PtPd2Co3Si3 (Amm2)

PtPd2Co3Si3 was modelled from RuPd2Ni3Si3 (Amm2; itself made from PdNiSi by substitution) by replacing Ni by Co, then replacing Ru by Pt.

Structure relaxed by PBEsol in the program GPAW. Also run on that structure: revTPSS (VASP). Relaxed separately: the machine-learned potential MACE-MPA-0.

Computing times, on virtual CPUs of a shared Intel Xeon server
Method | k-points | One run
PBEsol (GPAW) | 9×6×6 | 4.5 min on 8 CPUs
revTPSS (VASP) | 9×6×6 | not given
MACE-MPA-0 | n/a | under 1 s on 1 CPU
One run is the wall time to compute the 9-atom cell from scratch, at fixed geometry with those k-points, plus any analysis of its bands, orbitals and charges, which differs between methods.

The density of states is a broadened average over interpolated bands, and can be 20% or more from the value at the Fermi level itself. The spins were started parallel, and another order may lie lower.

data_PtPd2Co3Si3
_symmetry_space_group_name_H-M 'Amm2'
_symmetry_Int_Tables_number 38
_cell_length_a 3.58
_cell_length_b 10.363
_cell_length_c 5.999
_cell_angle_alpha 90
_cell_angle_beta 90
_cell_angle_gamma 90
loop_
_atom_site_label
_atom_site_fract_x
_atom_site_fract_y
_atom_site_fract_z
Si1 0 0.1664 0.4999
Si2 0.5 0 0.9992
Co1 0 0.1253 0.1254
Co2 0 0 0.7478
Pt1 0.5 0 0.4031
Pd1 0.5 0.2975 0.2997

Property | PBEsol | MACE-MPA-0 | revTPSS
Formation energy (eV/atom) | −0.542 | −0.512 | n/a
Spin moment per atom (μB) | 0.18 | n/a | 0.27
Volume per atom (Å³) | 12.36 | 12.61 | n/a
Bulk modulus (GPa) | n/a | 195 | n/a
Density of states at E_F (states/eV per atom) | 0.88 | n/a | 0.79

It has no band gap in PBEsol, and the states at the Fermi level are mainly Co d.

At 0 K, MACE-MPA-0 finds no imaginary vibration in a supercell of 72 atoms.